Relaxed structures: SnSe

Sheets with different numbers of (100) layers were taken from layered SnSe, stacked as in the bulk. Each sheet stands free in vacuum, and its atoms and in-plane lattice relaxed.

A sheet of SnSe (Pnma), 4 layers, relaxed in rev-vdW-DF2 (VASP):
16
Lattice="4.2194 0 0 0 4.4206 0 0 0 33.5919" pbc="T T F"
Sn 1.055 4.04 6.587
Se 3.165 2.114 6.783
Se 1.055 4.326 9.311
Sn 3.165 1.811 9.527
Sn 1.055 2.643 12.371
Se 3.165 0.102 12.63
Se 1.055 2.312 15.126
Sn 3.165 0.431 15.386
Sn 1.055 3.989 18.206
Se 3.165 2.109 18.466
Se 1.055 4.319 20.962
Sn 3.165 1.777 21.221
Sn 1.055 2.609 24.065
Se 3.165 0.095 24.281
Se 1.055 2.306 26.809
Sn 3.165 0.381 27.005
